Relaxed structures: H6Cu3NiO6Cl2

One point defect at a time was put into H6Cu3NiO6Cl2: H interstitial; Ni interstitial; Ar interstitial. The perfect cell has 36 atoms. Its lattice was held, and the atoms relaxed.

H6Cu3NiO6Cl2 (R-3m), spin-polarized, relaxed in PBEsol:
{"group": "R-3m", "cell": {"a": 6.944, "c": 13.234}, "sites": [["Cl", "6c", 0, 0, 0.3219], ["Cu", "9d", 0, 0.5, 0.5], ["H", "18h", 0.0613, 0.5306, 0.2599], ["Ni", "3a", 0, 0, 0], ["O", "18h", 0.0898, 0.5449, 0.7723]]}

A neutral H interstitial in H6Cu3NiO6Cl2 (R-3m), 36-atom cell, spin-polarized, relaxed in PBEsol:
37
Lattice="-6.9439 0 0 3.472 -6.0136 0 -3.472 -2.0045 8.8224" pbc="T T T"
Ni -6.899 -0.005 0.001
Cl -0.044 -3.978 0.293
H -4.825 -1.184 0.939
H -3.464 -3.65 0.951
H -2.016 -1.23 0.975
O -3.458 -4.539 1.408
O -1.251 -0.755 1.403
O -5.602 -0.737 1.376
Cu -5.177 -5.032 2.223
Cu -1.695 -4.987 2.17
Cu -6.889 -2.008 2.194
O 0.02 -5.479 3.028
O -5.627 -3.295 3.038
O -1.273 -3.227 2.999
H -2.046 -2.764 3.428
H -0.007 -6.373 3.478
H -4.849 -2.837 3.473
Cl -3.485 -6.06 4.141
Ni -0.005 -3.989 4.392
Cl -3.498 -1.989 4.636
H -2.262 -4.803 5.023
H -4.794 -5.289 5.264
H -6.77 -1.663 5.372
O -1.476 -4.536 5.582
O -5.56 -4.946 5.832
O -6.874 -2.561 5.787
H -5.769 -5.738 6.445
Cu -8.72 -2.844 6.536
Cu -1.279 -5.981 6.674
Cu -5.239 -3.149 6.743
O -5.668 -7.197 7.432
O -3.437 -3.498 7.442
O -1.487 -7.471 7.686
H -4.891 -6.853 7.947
H -3.352 -4.39 7.874
H -2.277 -7.239 8.256
Cl -6.933 -4.057 8.568

A neutral H interstitial in H6Cu3NiO6Cl2 (R-3m), 36-atom cell, spin-polarized, relaxed in r2SCAN (doubtful):
37
Lattice="-6.8544 0 0 3.4272 -5.9361 0 -3.4272 -1.9787 9.1622" pbc="T T T"
Ni -3.372 -5.935 0
Cl -0.04 -3.922 0.428
H -3.418 -3.572 1.004
H -4.741 -1.184 1.03
H -2.023 -1.236 1.025
O -3.41 -4.447 1.44
O -1.27 -0.769 1.434
O -5.509 -0.743 1.44
Cu -5.12 -4.965 2.292
Cu -1.686 -4.928 2.274
Cu -6.814 -1.984 2.279
O 0.009 -5.447 3.16
O -5.527 -3.229 3.157
O -1.283 -3.179 3.151
H -0.014 -6.327 3.586
H -4.759 -2.782 3.567
H -2.042 -2.719 3.557
Cl -3.467 -5.972 4.196
Ni -6.85 -3.941 4.556
Cl -3.478 -1.963 4.936
H -2.27 -4.679 5.252
H -4.717 -5.22 5.467
H -6.638 -1.614 5.623
O -1.485 -4.469 5.794
O -5.455 -4.88 6.038
O -6.752 -2.501 6.007
H -5.659 -5.648 6.651
Cu -8.584 -2.811 6.804
Cu -1.332 -5.909 6.921
Cu -5.141 -3.097 6.987
O -5.544 -7.102 7.722
O -3.381 -3.481 7.747
O -1.502 -7.382 7.985
H -4.781 -6.764 8.221
H -3.297 -4.363 8.153
H -2.291 -7.205 8.536
Cl -6.873 -4.011 8.789

A neutral Ni interstitial in H6Cu3NiO6Cl2 (R-3m), 36-atom cell, spin-polarized, relaxed in PBEsol:
37
Lattice="-6.9439 0 0 3.472 -6.0136 0 -3.472 -2.0045 8.8224" pbc="T T T"
Ni 3.417 -5.996 0.06
Cl -0.005 -3.946 0.255
H -3.566 -3.662 1.039
H -4.962 -1.232 0.983
H -2.142 -1.234 0.989
O -5.715 -0.772 1.437
O -1.388 -0.768 1.44
O -3.566 -4.549 1.49
Cu -1.805 -5.018 2.156
Cu 1.596 -5.01 2.202
Cu -0.095 -2.065 2.183
O -0.148 -5.472 3.039
O -1.41 -3.329 3.045
O -5.754 -3.272 3.075
H -0.275 -6.376 3.415
H -2.264 -2.991 3.402
H -4.967 -2.809 3.443
Cu -1.689 -0.949 4.101
Cl -3.343 -5.891 4.319
Ni -7.002 -3.977 4.491
Cl -3.524 -1.921 4.687
H -4.851 -5.085 5.549
H -2.08 -5.14 5.639
H -6.868 -1.543 5.574
O -5.666 -4.659 5.907
O -1.274 -4.666 5.949
O -6.93 -2.46 5.936
Cu -8.668 -2.918 6.744
Ni -6.939 -5.868 6.821
Cu -5.231 -2.945 6.759
O -5.681 -7.19 7.529
O -1.298 -7.187 7.477
O -3.477 -3.439 7.458
H -2.075 -6.754 7.928
H -3.467 -4.334 7.897
H -4.899 -6.76 7.972
Cl -6.979 -4.144 8.62

A neutral Ni interstitial in H6Cu3NiO6Cl2 (R-3m), 36-atom cell, spin-polarized, relaxed in r2SCAN (doubtful):
37
Lattice="-6.8544 0 0 3.4272 -5.9361 0 -3.4272 -1.9787 9.1622" pbc="T T T"
Ni 3.378 -5.932 0.066
Cl -0.035 -3.91 0.421
H -3.504 -3.579 1.047
H -4.853 -1.228 1
H -2.126 -1.214 1.029
O -5.585 -0.765 1.436
O -3.496 -4.445 1.488
O -1.384 -0.757 1.456
Cu -1.742 -4.924 2.228
Cu 1.614 -4.93 2.296
Cu -0.082 -2.006 2.271
O -0.106 -5.413 3.19
O -5.653 -3.192 3.228
O -1.43 -3.22 3.227
H -0.264 -6.309 3.513
H -2.315 -2.949 3.503
H -4.899 -2.719 3.601
Cl -3.278 -5.815 4.307
Cu -1.661 -0.984 4.408
Ni -6.915 -3.912 4.651
Cl -3.544 -1.791 5.089
H -4.729 -4.99 5.729
H -2.092 -5.058 5.773
H -6.741 -1.474 5.84
O -5.564 -4.627 6.053
O -1.298 -4.615 6.101
O -6.852 -2.395 6.116
Ni -6.871 -5.848 7.027
Cu -8.563 -2.913 7.011
Cu -5.187 -2.944 7.022
O -1.345 -7.131 7.849
O -3.448 -3.459 7.796
O -5.575 -7.131 7.856
H -3.44 -4.336 8.22
H -4.818 -6.701 8.292
H -2.103 -6.705 8.287
Cl -6.872 -4.126 8.783

A neutral Ar interstitial in H6Cu3NiO6Cl2 (R-3m), 36-atom cell, spin-polarized, relaxed in PBEsol:
37
Lattice="-6.9439 0 0 3.472 -6.0136 0 -3.472 -2.0045 8.8224" pbc="T T T"
Cl -0.093 -5.251 0.204
H -3.294 -3.679 0.998
H -1.946 -1.23 1.004
H -4.807 -1.03 1.137
O -3.464 -4.56 1.439
O -5.661 -0.71 1.497
O -1.221 -0.718 1.469
Cu -1.733 -5 2.235
Cu 1.726 -5.028 2.221
Cu -6.929 -1.954 2.285
O -5.676 -3.275 2.955
O -1.268 -3.252 2.959
O -0.006 -5.495 3.09
H -4.88 -2.847 3.385
H -2.067 -2.806 3.368
H -0.009 -6.394 3.527
Cl -3.45 -6.06 4.252
Ni -0.023 -4.008 4.373
Cl -3.477 -2.066 4.495
H -4.908 -5.214 5.22
H -2.073 -5.235 5.362
H -6.987 -1.638 5.379
O -5.688 -4.767 5.657
O -1.304 -4.76 5.792
O -7 -2.552 5.788
Cu -0.015 -6.033 6.526
Cu -5.254 -3.023 6.512
Cu -1.821 -3.014 6.462
O -3.533 -3.49 7.25
O -5.745 -7.339 7.278
O -1.297 -7.319 7.307
H -3.682 -4.39 7.61
H -4.939 -6.968 7.743
H -2.145 -7.025 7.749
Cl -5.855 -4.57 8.543
Ar -1.819 -4.906 8.784
Ni -3.497 -2 8.785

A neutral Ar interstitial in H6Cu3NiO6Cl2 (R-3m), 36-atom cell, spin-polarized, relaxed in r2SCAN (doubtful):
{"group": "C2", "cell": {"a": 11.872, "b": 6.854, "c": 9.98, "beta": 113.36}, "sites": [["Ar", "2a", 0, 0.5259, 0], ["Cl", "4c", 0.1595, 0.9977, 0.4723], ["Cl", "4c", 0.2109, 0.361, 0.9641], ["Cu", "4c", 0.0014, 0.251, 0.2553], ["Cu", "4c", 0.0075, 0.7573, 0.263], ["Cu", "4c", 0.2461, 0.5039, 0.7416], ["H", "4c", 0.1325, 0.2029, 0.599], ["H", "4c", 0.1379, 0.8066, 0.615], ["H", "4c", 0.1509, 0.2847, 0.1186], ["H", "4c", 0.153, 0.9922, 0.88], ["H", "4c", 0.1606, 0.7134, 0.142], ["H", "4c", 0.1624, 0.499, 0.3861], ["Ni", "2a", 0, 0.0013, 0], ["Ni", "2b", 0, 0.5048, 0.5], ["O", "4c", 0.0635, 0.0003, 0.8326], ["O", "4c", 0.0727, 0.5016, 0.3423], ["O", "4c", 0.1107, 0.3137, 0.6455], ["O", "4c", 0.1137, 0.6936, 0.657], ["O", "4c", 0.1176, 0.186, 0.1634], ["O", "4c", 0.1219, 0.8172, 0.1733]]}
